Relaxed structures: TiV2Mo

In TiV2Mo, every V atom was replaced by Ta or Re. Each began in the structure of TiV2Mo, and the atoms and the lattice relaxed within its symmetry.

TiV2Mo (Fm-3m), relaxed in BEEF-vdW (VASP):
{"group": "Fm-3m", "cell": {"a": 6.186}, "sites": [["Mo", "4b", 0, 0, 0.5], ["Ti", "4a", 0, 0, 0], ["V", "8c", 0.25, 0.25, 0.25]]}

TiV2Mo (Fm-3m), relaxed in optB88-vdW (VASP):
{"group": "Fm-3m", "cell": {"a": 6.158}, "sites": [["Mo", "4b", 0, 0, 0.5], ["Ti", "4a", 0, 0, 0], ["V", "8c", 0.25, 0.25, 0.25]]}

TiV2Mo (Fm-3m), relaxed in WC (SIESTA):
{"group": "Fm-3m", "cell": {"a": 6.133}, "sites": [["Mo", "4b", 0, 0, 0.5], ["Ti", "4a", 0, 0, 0], ["V", "8c", 0.25, 0.25, 0.25]]}

TiTa2Mo (Fm-3m), relaxed in BEEF-vdW (VASP):
{"group": "Fm-3m", "cell": {"a": 6.507}, "sites": [["Mo", "4b", 0, 0, 0.5], ["Ta", "8c", 0.25, 0.25, 0.25], ["Ti", "4a", 0, 0, 0]]}

TiTa2Mo (Fm-3m), relaxed in optB88-vdW (VASP):
{"group": "Fm-3m", "cell": {"a": 6.481}, "sites": [["Mo", "4b", 0, 0, 0.5], ["Ta", "8c", 0.25, 0.25, 0.25], ["Ti", "4a", 0, 0, 0]]}

TiTa2Mo (Fm-3m), relaxed in WC (SIESTA):
{"group": "Fm-3m", "cell": {"a": 6.44}, "sites": [["Mo", "4b", 0, 0, 0.5], ["Ta", "8c", 0.25, 0.25, 0.25], ["Ti", "4a", 0, 0, 0]]}

TiRe2Mo (Fm-3m), relaxed in r2SCAN (our DFT code):
{"group": "Fm-3m", "cell": {"a": 6.223}, "sites": [["Mo", "4b", 0, 0, 0.5], ["Re", "8c", 0.25, 0.25, 0.25], ["Ti", "4a", 0, 0, 0]]}

TiRe2Mo (Fm-3m), relaxed in PBEsol (our DFT code):
{"group": "Fm-3m", "cell": {"a": 6.188}, "sites": [["Mo", "4b", 0, 0, 0.5], ["Re", "8c", 0.25, 0.25, 0.25], ["Ti", "4a", 0, 0, 0]]}

TiRe2Mo (Fm-3m), relaxed in BEEF-vdW (VASP):
{"group": "Fm-3m", "cell": {"a": 6.252}, "sites": [["Mo", "4b", 0, 0, 0.5], ["Re", "8c", 0.25, 0.25, 0.25], ["Ti", "4a", 0, 0, 0]]}

TiRe2Mo (Fm-3m), relaxed in optB88-vdW (VASP):
{"group": "Fm-3m", "cell": {"a": 6.249}, "sites": [["Mo", "4b", 0, 0, 0.5], ["Re", "8c", 0.25, 0.25, 0.25], ["Ti", "4a", 0, 0, 0]]}

TiRe2Mo (Fm-3m), relaxed in WC (SIESTA):
{"group": "Fm-3m", "cell": {"a": 6.209}, "sites": [["Mo", "4b", 0, 0, 0.5], ["Re", "8c", 0.25, 0.25, 0.25], ["Ti", "4a", 0, 0, 0]]}

TiTa2Mo (Fm-3m), held on the lattice of TiV2Mo, relaxed in r2SCAN (our DFT code):
{"group": "Fm-3m", "cell": {"a": 6.159}, "sites": [["Mo", "4b", 0, 0, 0.5], ["Ta", "8c", 0.25, 0.25, 0.25], ["Ti", "4a", 0, 0, 0]]}

TiTa2Mo (Fm-3m), held on the lattice of TiV2Mo, relaxed in PBEsol (our DFT code):
{"group": "Fm-3m", "cell": {"a": 6.104}, "sites": [["Mo", "4b", 0, 0, 0.5], ["Ta", "8c", 0.25, 0.25, 0.25], ["Ti", "4a", 0, 0, 0]]}

TiTa2Mo (Fm-3m), held on the lattice of TiV2Mo, relaxed in BEEF-vdW (VASP):
{"group": "Fm-3m", "cell": {"a": 6.186}, "sites": [["Mo", "4b", 0, 0, 0.5], ["Ta", "8c", 0.25, 0.25, 0.25], ["Ti", "4a", 0, 0, 0]]}

TiTa2Mo (Fm-3m), held on the lattice of TiV2Mo, relaxed in optB88-vdW (VASP):
{"group": "Fm-3m", "cell": {"a": 6.158}, "sites": [["Mo", "4b", 0, 0, 0.5], ["Ta", "8c", 0.25, 0.25, 0.25], ["Ti", "4a", 0, 0, 0]]}

TiTa2Mo (Fm-3m), held on the lattice of TiV2Mo, relaxed in WC (SIESTA):
{"group": "Fm-3m", "cell": {"a": 6.133}, "sites": [["Mo", "4b", 0, 0, 0.5], ["Ta", "8c", 0.25, 0.25, 0.25], ["Ti", "4a", 0, 0, 0]]}
